Computed properties of Mg2ZnCd3Se2Te4 (C2)

This crystal was modelled from MgZn2SeTe2 (Imm2; itself made from ZnTe by substitution) by replacing 75% of the Zn by Cd in an ordered pattern.

How was it computed?
Our DFT code relaxed the cell in r2SCAN, with our DFT code's soft PAW datasets, plane waves to 500 eV, Gaussian smearing of 0.02 eV. That geometry also served for the hybrid HSE06 (VASP). A copy was also relaxed with PBEsol (our DFT code).

Computing times, on virtual CPUs of a shared AMD EPYC server
Method | k-points | One run
r2SCAN (our DFT code) | 4×4×4 | 2.4 min on 1 CPU
PBEsol (our DFT code) | 4×4×4 | 93 s on 1 CPU
MVS (VASP) | 4×4×4 | not given
HSE06 (VASP) | 2×2×2 | not given
One run is the wall time to compute the 12-atom cell from scratch, at fixed geometry with those k-points, plus any analysis of its bands, orbitals and charges, which differs between methods.

Spin-orbit coupling is left out of the properties listed below, though the crystal holds Te.

Where are the atoms?
The crystal is monoclinic (C2). Its primitive cell in extended XYZ format, in Å:
12
Lattice="-4.4666 4.4714 0 -4.4656 -4.4703 0 2.2328 2.2352 9.3655" pbc="T T T"
Mg 0 0 2.971
Mg -4.466 0.001 2.994
Cd -2.233 2.236 6.213
Cd -2.233 -2.235 0.159
Cd -2.233 2.236 0.12
Zn -2.233 -2.235 6.217
Se -6.687 -0.017 1.64
Se -2.246 0.018 1.64
Te -4.571 2.241 4.636
Te -4.361 -2.24 4.636
Te -2.243 4.573 7.8
Te -2.224 -0.102 7.8

What does the calculation predict?
Property | r2SCAN | HSE06 | PBEsol
Band gap (eV) | 1.53 | 1.90 | 1.00
Formation energy (eV/atom) | −0.815 | n/a | −0.615
Volume per atom (Å³) | 31.17 | n/a | 30.49
Mean static permittivity | 9.3 | n/a | n/a
Bulk modulus (GPa) | n/a | n/a | 44

In r2SCAN the gap is direct in this ordered cell; the valence edge is mainly Te p. MVS in the program VASP disagrees on the band gap, giving 2.42 eV.

What is known of its stability?
At 0 K, r2SCAN finds no imaginary vibration at the zone centre.